SrMn4O8 (R-3m)

This crystal was modelled from CaMn4O8 (R-3m) by replacing Ca by Sr.

Method
The geometry is from PBEsol (VASP, 520 eV cutoff) under symmetry constraints. Values from the machine-learned potential SevenNet-l3i5 follow a separate relaxation.

Computing times, on virtual CPUs of a shared server
Method | k-points | One run
PBEsol (VASP) | 7×7×7 | 2.9 min on 8 CPUs
SevenNet-l3i5 | n/a | under 1 s on 1 CPU
One run is the wall time to compute the 13-atom cell from scratch, at fixed geometry with those k-points, plus any analysis of its bands, orbitals and charges, which differs between methods.

A machine-learned potential finds that this structure, once disturbed, distorts and gains at least 22 meV per atom. The density of states is a broadened average over interpolated bands, and can be 20% or more from the value at the Fermi level itself. PBEsol often misses the gap of magnetic compounds like this one. The formation energy's elemental references include antiferromagnetic fcc Mn. Bulk SrMn4O8 was computed with parallel spins. At its relaxed geometry under PBEsol, one antiparallel start ends about 50 meV per magnetic atom higher, and no other order was tried.

Structure
The crystal is trigonal (R-3m). Its primitive cell in fractional coordinates:
a, b, c = 6.749, 6.749, 6.749 Å; α, β, γ = 49.21°, 49.21°, 49.21°
O 0.2764 0.7746 0.7746
O 0.2254 0.2254 0.7236
O 0.7236 0.2254 0.2254
O 0.2254 0.7236 0.2254
O 0.2773 0.2773 0.2773
O 0.7227 0.7227 0.7227
O 0.7746 0.2764 0.7746
O 0.7746 0.7746 0.2764
Sr 0.5 0.5 0.5
Mn 0 0.5 0.5
Mn 0.5 0 0.5
Mn 0.5 0.5 0
Mn 0 0 0

Properties
Method | Formation energy (eV/atom) | Spin moment per atom (μB) | Volume per atom (Å³) | Density of states within 0.4 eV of E_F (states/eV per atom)
PBEsol | −2.012 | 0.77 | 12.45 | 0.40
SevenNet-l3i5 | n/a | n/a | 14.48 | n/a

It has no band gap in PBEsol, and the states at the Fermi level are mainly Mn d.

Stability
At 0 K, SevenNet-l3i5 finds almost no stiffness against one strain.